Crystal record: IrRhNi4Al6 (I4mm)

IrRhNi4Al6 was derived from IrCoNi4Al6 (I4mm; itself made from NiAl by substitution) by replacing Co by Rh.

The geometry is from r2SCAN (our DFT code, 500 eV cutoff) under symmetry constraints. Values from the hybrid HSE06 (our DFT code), PBEsol (our DFT code) and the machine-learned potential PET-OMat-S follow a separate relaxation.

Computing times, on virtual CPUs of a shared Intel Xeon server
Method | k-points | One run
r2SCAN (our DFT code) | 8×8×8 | 2.2 min on 1 CPU
PBEsol (our DFT code) | 8×8×8 | 92 s on 1 CPU
MS2 (VASP) | 8×8×8 | not given
HSE06 (our DFT code) | 8×8×8 | 2.8 min on 12 CPUs
HSEsol (our DFT code) | 8×8×8 | 2.5 min on 12 CPUs
PET-OMat-S | n/a | under 1 s on 1 CPU
One run is the wall time to compute the 12-atom cell from scratch, at fixed geometry with those k-points, plus any analysis of its bands, orbitals and charges, which differs between methods.

The properties listed below are for a state with no moment on Ni. HSE06 tends to make a metal's bands too wide and its moments too large, so a GGA is often nearer to measurement. The density of states is a broadened average over interpolated bands, and can be 20% or more from the value at the Fermi level itself.

Property | r2SCAN | HSE06 | PBEsol | PET-OMat-S
Formation energy (eV/atom) | −0.794 | −0.874 | −0.761 | −0.751
Volume per atom (Å³) | 12.37 | 12.35 | 12.34 | 12.67
Bulk modulus (GPa) | 192 | n/a | 189 | 172
Density of states within 0.4 eV of E_F (states/eV per atom) | 0.43 | 0.30 | 0.45 | n/a
Shear modulus (GPa) | 81 | n/a | 77 | 60
Debye temperature from elasticity (K) | 466 | n/a | 453 | 404

It has no band gap in r2SCAN, and the states at the Fermi level are mainly Ni d and Al p. It has none in HSE06 or HSEsol either.

At 0 K, PBEsol finds no imaginary vibration at the zone centre.

The crystal is tetragonal (I4mm). Its primitive cell in fractional coordinates:
a, b, c = 4.069, 4.069, 9.416 Å; α, β, γ = 102.48°, 77.52°, 90°
Al 0.0868 0.4132 0.8264
Al 0.5868 0.9132 0.8264
Al 0.7458 0.7542 0.5083
Al 0.9174 0.5826 0.1652
Al 0.2458 0.2542 0.5083
Al 0.4174 0.0826 0.1652
Rh 0.5006 0.4994 0.9987
Ni 0.0034 0.9966 0.9932
Ni 0.664 0.336 0.6719
Ni 0.8309 0.1691 0.3382
Ni 0.1685 0.8315 0.663
Ir 0.3324 0.6676 0.3351